Relaxed structures: ScZrS

Films of ScZrS with (100) faces were cut to different thicknesses. Each has the bulk's composition, and bare surfaces. Indices refer to the conventional cell of the ordered crystal (P4/nmm). The in-plane lattice was held at the bulk's, and all atoms relaxed.

ScZrS (P4/nmm), relaxed in r2SCAN:
{"group": "P4/nmm", "origin": 2, "cell": {"a": 3.632, "c": 9.207}, "sites": [["S", "2c", 0.25, 0.25, 0.1287], ["Sc", "2c", 0.25, 0.25, 0.848], ["Zr", "2c", 0.25, 0.25, 0.4092]]}

The (100) surface of ScZrS (P4/nmm), 3.6 Å film, relaxed in r2SCAN:
6
Lattice="3.6357 0 0 0 9.1733 0 0 0 14.7928" pbc="T T F"
S 0 1.101 6.226
Zr 0 3.849 6.492
Sc 0 7.693 6.925
Sc 1.818 1.481 7.868
Zr 1.818 5.325 8.301
S 1.818 8.073 8.567

The (100) surface of ScZrS (P4/nmm), 3.6 Å film, relaxed in PBEsol:
6
Lattice="3.5859 0 0 0 9.1137 0 0 0 14.7928" pbc="T T F"
S 0 1.106 6.236
Zr 0 3.785 6.51
Sc 0 7.67 6.895
Sc 1.793 1.443 7.898
Zr 1.793 5.328 8.283
S 1.793 8.008 8.557

The (100) surface of ScZrS (P4/nmm), 5.4 Å film, relaxed in r2SCAN:
9
Lattice="3.6357 0 0 0 9.1733 0 0 0 16.5857" pbc="T T F"
S 0 1.176 6.35
Zr 0 3.665 6.741
Sc 0 7.787 6.661
Sc 1.818 1.457 8.293
Zr 1.818 5.473 8.293
S 1.818 8.065 8.293
Zr 0 3.665 9.844
Sc 0 7.787 9.924
S 0 1.176 10.236

The (100) surface of ScZrS (P4/nmm), 5.4 Å film, relaxed in PBEsol:
9
Lattice="3.5859 0 0 0 9.1137 0 0 0 16.5857" pbc="T T F"
S 0 1.169 6.368
Sc 0 7.759 6.672
Zr 0 3.633 6.758
Sc 1.793 1.426 8.293
Zr 1.793 5.44 8.293
S 1.793 8.004 8.293
Zr 0 3.633 9.828
Sc 0 7.759 9.914
S 0 1.169 10.218

The (100) surface of ScZrS (P4/nmm), 7.2 Å film, relaxed in r2SCAN:
12
Lattice="3.6357 0 0 0 9.1733 0 0 0 18.3785" pbc="T T F"
S 0 1.224 6.303
Zr 0 3.77 6.701
Sc 0 7.794 6.674
Sc 1.818 1.464 8.19
S 1.818 8.055 8.333
Zr 1.818 5.477 8.422
S 0 1.118 10.046
Zr 0 3.696 9.956
Sc 0 7.709 10.189
Sc 1.818 1.379 11.705
Zr 1.818 5.403 11.678
S 1.818 7.949 12.075

The (100) surface of ScZrS (P4/nmm), 7.2 Å film, relaxed in PBEsol:
12
Lattice="3.5859 0 0 0 9.1137 0 0 0 18.3785" pbc="T T F"
S 0 1.217 6.301
Sc 0 7.813 6.713
Zr 0 3.726 6.767
Sc 1.793 1.434 8.165
S 1.793 8.014 8.361
Zr 1.793 5.476 8.46
Zr 0 3.638 9.918
S 0 1.1 10.018
Sc 0 7.68 10.213
Zr 1.793 5.387 11.612
Sc 1.793 1.3 11.666
S 1.793 7.896 12.077

The (100) surface of ScZrS (P4/nmm), 9.0 Å film, relaxed in r2SCAN:
15
Lattice="3.6357 0 0 0 9.1733 0 0 0 20.1714" pbc="T T F"
S 0 1.191 6.337
Sc 0 7.751 6.636
Zr 0 3.741 6.66
Sc 1.818 1.428 8.178
Zr 1.818 5.422 8.347
S 1.818 8.02 8.276
S 0 1.168 10.086
Zr 0 3.703 10.086
Sc 0 7.796 10.086
Zr 1.818 5.422 11.825
S 1.818 8.02 11.895
Sc 1.818 1.428 11.993
Zr 0 3.741 13.512
Sc 0 7.751 13.535
S 0 1.191 13.834

The (100) surface of ScZrS (P4/nmm), 9.0 Å film, relaxed in PBEsol:
15
Lattice="3.5859 0 0 0 9.1137 0 0 0 20.1714" pbc="T T F"
S 0 1.181 6.373
Zr 0 3.697 6.73
Sc 0 7.732 6.671
Sc 1.793 1.393 8.207
S 1.793 7.965 8.298
Zr 1.793 5.403 8.384
S 0 1.156 10.086
Zr 0 3.659 10.086
Sc 0 7.776 10.086
Zr 1.793 5.403 11.787
S 1.793 7.965 11.873
Sc 1.793 1.393 11.964
Zr 0 3.697 13.442
Sc 0 7.732 13.501
S 0 1.181 13.798
